Relaxed structures: AuAg3

Films of AuAg3 with (001) faces were cut to different thicknesses. Each has the bulk's composition, and bare surfaces. Indices refer to the conventional cell of the ordered crystal (Pmmn). On the hexagonal axes of the simpler crystal in which Ag and Au aren't told apart, (001) is of the type {10-10}. The in-plane lattice was held at the bulk's, and all atoms relaxed.

AuAg3 (Pmmn), relaxed in PBEsol (VASP):
{"group": "Pmmn", "origin": 2, "cell": {"a": 2.845, "b": 9.431, "c": 4.983}, "sites": [["Ag", "2b", 0.25, 0.75, 0.0804], ["Ag", "4e", 0.25, 0.5007, 0.7506], ["Au", "2a", 0.25, 0.25, 0.4211]]}

The (001) surface of AuAg3 (Pmmn), 5.0 Å film, relaxed in PBEsol (VASP):
8
Lattice="2.8448 0 0 0 9.4315 0 0 0 17.1961" pbc="T T F"
Au 0 0 6.897
Ag 1.422 2.336 7.359
Ag 1.422 7.095 7.359
Ag 0 4.716 7.847
Ag 1.422 0 9.349
Ag 0 2.38 9.837
Ag 0 7.052 9.837
Au 1.422 4.716 10.299

The (001) surface of AuAg3 (Pmmn), 10.0 Å film, relaxed in PBEsol (VASP):
16
Lattice="2.8448 0 0 0 9.4315 0 0 0 22.1788" pbc="T T F"
Au 0 0 6.728
Ag 1.422 2.364 7.345
Ag 1.422 7.068 7.345
Ag 0 4.716 8.11
Ag 1.422 0 9.115
Ag 0 2.383 9.834
Ag 0 7.049 9.834
Au 1.422 4.716 10.644
Au 0 0 11.535
Ag 1.422 2.333 12.345
Ag 1.422 7.099 12.345
Ag 0 4.716 13.064
Ag 1.422 0 14.069
Ag 0 2.352 14.834
Ag 0 7.079 14.834
Au 1.422 4.716 15.451

The (001) surface of AuAg3 (Pmmn), 14.9 Å film, relaxed in PBEsol (VASP):
24
Lattice="2.8448 0 0 0 9.4315 0 0 0 27.1616" pbc="T T F"
Au 0 0 6.717
Ag 1.422 2.363 7.353
Ag 1.422 7.068 7.353
Ag 0 4.716 8.135
Ag 1.422 0 9.103
Ag 0 2.39 9.834
Ag 0 7.042 9.834
Au 1.422 4.716 10.691
Au 0 0 11.519
Ag 1.422 2.354 12.336
Ag 1.422 7.077 12.336
Ag 0 4.716 13.168
Ag 1.422 0 13.994
Ag 0 2.362 14.825
Ag 0 7.07 14.825
Au 1.422 4.716 15.642
Au 0 0 16.471
Ag 1.422 2.326 17.327
Ag 1.422 7.105 17.327
Ag 0 4.716 18.058
Ag 1.422 0 19.027
Ag 0 2.352 19.809
Ag 0 7.079 19.809
Au 1.422 4.716 20.445
